Relaxed structures: Pb2STe

One point defect at a time was put into Pb2STe: S vacancy; Pb vacancy (next to 3 S and 3 Te); Te-on-Pb antisite (next to 2 S and 4 Te). The perfect cell has 32 atoms. Its lattice was held, and the atoms relaxed.

Pb2STe (P-1), relaxed in r2SCAN:
{"group": "P-1", "cell": {"a": 4.414, "b": 7.6, "c": 7.699, "alpha": 80.94, "beta": 73.34, "gamma": 90.0}, "sites": [["Pb", "1a", 0, 0, 0], ["Pb", "1e", 0.5, 0.5, 0], ["Pb", "2i", 0.2367, 0.7779, 0.5255], ["S", "2i", 0.384, 0.1297, 0.2297], ["Te", "2i", 0.1343, 0.3762, 0.7296]]}

A neutral S vacancy in Pb2STe (P-1), 32-atom cell, relaxed in r2SCAN:
31
Lattice="7.3762 -6.6209 0.0451 6.0814 2.207 7.5339 -8.6709 -2.207 7.4438" pbc="T T T"
S 5.498 -4.49 0.944
Pb 3.58 -2.198 1.501
Te 1.512 -4.394 2.826
Te 1.535 -0.04 2.811
Pb -0.66 -2.204 3.592
Pb 6.777 -4.458 3.9
Te 4.555 -6.651 4.738
Te 4.591 -2.233 4.735
Pb 2.528 -4.408 5.756
Pb 2.618 -0.014 5.816
Pb -4.886 -2.342 5.889
S 0.538 -6.59 6.594
S 7.88 -4.485 6.584
S 0.595 -2.182 6.601
Pb -1.282 -8.557 7.463
Pb -1.181 -4.306 7.49
Pb 6.044 -2.456 7.529
Pb -1.188 -0.025 7.453
S -3.21 -2.266 8.442
S 4.255 -4.368 8.548
S 4.164 -0.025 8.556
Pb 2.184 -6.529 9.159
Pb 2.265 -2.185 9.179
Pb 9.728 -4.456 9.253
Te 0.189 -4.423 10.39
Te 0.153 -0.027 10.396
Pb -2.091 -2.186 11
Pb 5.455 -4.396 11.235
Te 3.28 -6.601 12.187
Te 3.251 -2.189 12.264
Pb 1.266 -4.251 13.464

A neutral S vacancy in Pb2STe (P-1), 32-atom cell, relaxed in PBEsol:
31
Lattice="7.2701 -6.5363 0.0371 5.9864 2.1788 7.4234 -8.5537 -2.1788 7.3492" pbc="T T T"
S 5.473 -4.415 0.955
Pb 3.515 -2.179 1.509
Te 1.526 -4.34 2.759
Te 1.529 -0.041 2.785
Pb -0.638 -2.187 3.65
Pb 6.647 -4.404 3.778
Te 4.52 -2.188 4.593
Te 4.47 -6.576 4.666
Pb 2.47 -4.348 5.746
Pb -4.843 -2.231 5.814
Pb 2.528 -0.015 5.79
S 0.541 -6.51 6.467
S 7.825 -4.387 6.487
S 0.567 -2.167 6.462
Pb -1.277 -8.61 7.397
Pb -1.243 -4.329 7.392
Pb 5.957 -2.303 7.416
Pb -1.232 0.004 7.38
S -3.145 -2.186 8.306
S 4.18 -4.335 8.379
S 4.174 -0.018 8.383
Pb 2.174 -6.473 9.018
Pb 2.225 -2.172 9.031
Pb 9.539 -4.392 9.071
Te 0.191 -4.346 10.25
Te 0.183 -0.012 10.239
Pb -2.047 -2.149 10.889
Pb 5.354 -4.33 11.11
Te 3.199 -6.484 12.031
Te 3.174 -2.164 12.064
Pb 1.177 -4.293 13.271

A neutral Pb vacancy (next to 3 S and 3 Te) in Pb2STe (P-1), 32-atom cell, relaxed in r2SCAN:
31
Lattice="7.3762 -6.6209 0.0451 6.0814 2.207 7.5339 -8.6709 -2.207 7.4438" pbc="T T T"
Pb 7.305 -6.549 0.1
S 5.483 -4.549 1.065
Pb 3.543 -2.193 1.672
Te 1.488 -4.512 2.86
Te 1.509 -0.091 2.867
Pb 6.872 -4.355 3.797
Pb -0.67 -2.241 3.796
Te 4.629 -6.667 4.724
Te 4.662 -2.261 4.709
Pb -4.898 -2.116 5.751
Pb 2.419 -4.314 5.893
Pb 2.522 -0.035 5.976
S 0.473 -2.336 6.39
S 0.723 -6.548 6.623
S 8.018 -4.526 6.586
Pb -1.292 -4.287 7.408
Pb 6.117 -6.452 7.535
Pb 6.019 -1.889 7.571
S 4.294 0.156 8.381
S 4.26 -4.609 8.48
S -3.185 -2.3 8.476
Pb 2.209 -6.535 9.133
Pb 9.679 -4.403 9.262
Te 0.261 -4.339 10.322
Te 0.17 -0.074 10.384
Pb 5.352 -4.482 11.047
Pb -2.029 -2.209 11.071
Te 3.269 -6.693 12.224
Te 3.229 -2.266 12.222
Pb 1.213 -4.38 13.349
S -0.664 -2.292 14.104

A neutral Pb vacancy (next to 3 S and 3 Te) in Pb2STe (P-1), 32-atom cell, relaxed in PBEsol:
31
Lattice="7.2701 -6.5363 0.0371 5.9864 2.1788 7.4234 -8.5537 -2.1788 7.3492" pbc="T T T"
S 5.409 -4.385 0.975
Pb 3.52 -2.201 1.626
Te 1.5 -4.375 2.837
Te 1.496 -0.018 2.815
Pb 6.777 -4.262 3.724
Pb -0.68 -2.197 3.731
Te 4.548 -6.476 4.636
Te 4.518 -2.173 4.622
Pb -4.789 -2.163 5.768
Pb 2.413 -4.275 5.901
Pb 2.434 -0.094 5.929
S 0.463 -2.245 6.306
S 0.593 -6.458 6.436
S 7.833 -4.359 6.477
Pb -1.318 -4.366 7.281
Pb 5.986 -6.504 7.465
Pb 5.884 -2.189 7.509
Pb 5.951 2.096 7.453
S 4.184 0.091 8.285
S 4.251 -4.484 8.369
S -3.137 -2.17 8.36
Pb 2.196 -6.485 9.009
Pb 9.534 -4.389 9.093
Te 0.302 -4.185 10.1
Te 0.254 -0.065 10.234
Pb 5.362 -4.426 11.056
Pb -1.939 -2.174 11.065
Te 3.1 -2.199 11.889
Te 3.177 -6.561 12.004
Pb 1.172 -4.36 13.19
S -0.716 -2.174 13.832

A neutral Te-on-Pb antisite (next to 2 S and 4 Te) in Pb2STe (P-1), 32-atom cell, relaxed in r2SCAN:
{"group": "P-1", "cell": {"a": 9.912, "b": 9.93, "c": 11.639, "alpha": 89.25, "beta": 64.86, "gamma": 71.9}, "sites": [["Pb", "1e", 0.5, 0.5, 0], ["Pb", "2i", 0.0028, 0.7569, 0.244], ["Pb", "2i", 0.1294, 0.8001, 0.5884], ["Pb", "2i", 0.1317, 0.3092, 0.0862], ["Pb", "2i", 0.2483, 0.8652, 0.8735], ["Pb", "2i", 0.2529, 0.3701, 0.3648], ["Pb", "2i", 0.3665, 0.9426, 0.1664], ["Pb", "2i", 0.3741, 0.4286, 0.6575], ["S", "2i", 0.031, 0.5386, 0.6624], ["S", "2i", 0.06, 0.0136, 0.1526], ["S", "2i", 0.4059, 0.6915, 0.6166], ["S", "2i", 0.4416, 0.2344, 0.1031], ["Te", "1f", 0.5, 0, 0.5], ["Te", "2i", 0.1822, 0.575, 0.9623], ["Te", "2i", 0.2009, 0.08, 0.4653], ["Te", "2i", 0.3206, 0.667, 0.2881], ["Te", "2i", 0.3246, 0.1376, 0.7772]]}

A neutral Te-on-Pb antisite (next to 2 S and 4 Te) in Pb2STe (P-1), 32-atom cell, relaxed in PBEsol:
{"group": "P-1", "cell": {"a": 9.776, "b": 9.782, "c": 11.486, "alpha": 89.29, "beta": 64.88, "gamma": 72.0}, "sites": [["Pb", "1e", 0.5, 0.5, 0], ["Pb", "2i", 0.0041, 0.7507, 0.2457], ["Pb", "2i", 0.1305, 0.8004, 0.5887], ["Pb", "2i", 0.132, 0.3039, 0.0865], ["Pb", "2i", 0.2465, 0.8671, 0.8745], ["Pb", "2i", 0.2563, 0.3726, 0.3695], ["Pb", "2i", 0.3691, 0.9456, 0.163], ["Pb", "2i", 0.3693, 0.4335, 0.6582], ["S", "2i", 0.0373, 0.5317, 0.6586], ["S", "2i", 0.0584, 0.0178, 0.1525], ["S", "2i", 0.4161, 0.6975, 0.6144], ["S", "2i", 0.4428, 0.2323, 0.1019], ["Te", "1f", 0.5, 0, 0.5], ["Te", "2i", 0.1814, 0.5757, 0.9613], ["Te", "2i", 0.1982, 0.0793, 0.4657], ["Te", "2i", 0.3206, 0.668, 0.2884], ["Te", "2i", 0.3255, 0.1436, 0.7773]]}
